CaHgC2O6 (R-3)

CaHgC2O6 was modelled from CaCdC2O6 (R-3; itself made from CaCO3 by substitution) by replacing Cd by Mg, then replacing Mg by Hg.

r2SCAN: meta-GGA DFT (VASP), gave the structure
B3LYP: hybrid DFT (VASP), at the r2SCAN geometry
PBEsol: plane-wave DFT (GPAW), relaxed for itself
SevenNet-0: machine-learned potential, relaxed for itself

Computing times, on virtual CPUs of a shared Intel Xeon server
Method | k-points | One run
r2SCAN (VASP) | 6×6×6 | not given
r2SCAN (GPAW) | 6×6×6 | 10 min on 8 CPUs
PBEsol (GPAW) | 6×6×6 | 2.8 min on 4 CPUs
mBJ (VASP) | 6×6×6 | not given
B3LYP (VASP) | 4×4×4 | not given
SevenNet-0 | n/a | under 1 s on 1 CPU
One run is the wall time to compute the 10-atom cell from scratch, at fixed geometry with those k-points, plus any analysis of its bands, orbitals and charges, which differs between methods.

Spin-orbit coupling is left out of the properties listed below, though the crystal holds Hg. The formation energy's elemental references include diamond-cubic C.

Property | Method and value
Band gap (eV) | r2SCAN gives 2.52, B3LYP gives 4.06, PBEsol gives 2.18
Formation energy (eV/atom) | r2SCAN gives −1.752, PBEsol gives −1.686
Volume per atom (Å³) | r2SCAN gives 12.36, PBEsol gives 12.22, SevenNet-0 gives 12.78
Bulk modulus (GPa) | SevenNet-0 gives 76
Harmonic-mean electron mass (m_e) | r2SCAN gives 0.901, PBEsol gives 0.911
Harmonic-mean hole mass (m_e) | r2SCAN gives 1.89, PBEsol gives 1.81
Shear modulus (GPa) | SevenNet-0 gives 14

In r2SCAN the gap is indirect; the valence edge is mainly O p; the conduction edge is mainly Hg s and O p.

At 0 K, local-orbital PBEsol in the program CP2K finds no imaginary vibration at the zone centre.

data_CaHgC2O6
_symmetry_space_group_name_H-M 'R-3'
_symmetry_Int_Tables_number 148
_cell_length_a 5.06
_cell_length_b 5.06
_cell_length_c 16.725
_cell_angle_alpha 90
_cell_angle_beta 90
_cell_angle_gamma 120
loop_
_atom_site_label
_atom_site_fract_x
_atom_site_fract_y
_atom_site_fract_z
C1 0 0 0.2515
O1 0.4177 0.0725 0.0826
Ca1 0 0 0.5
Hg1 0 0 0

Ca has 6 O at 2.34 Å; Hg has 6 O at 2.39 Å; C has 3 O at 1.29 Å.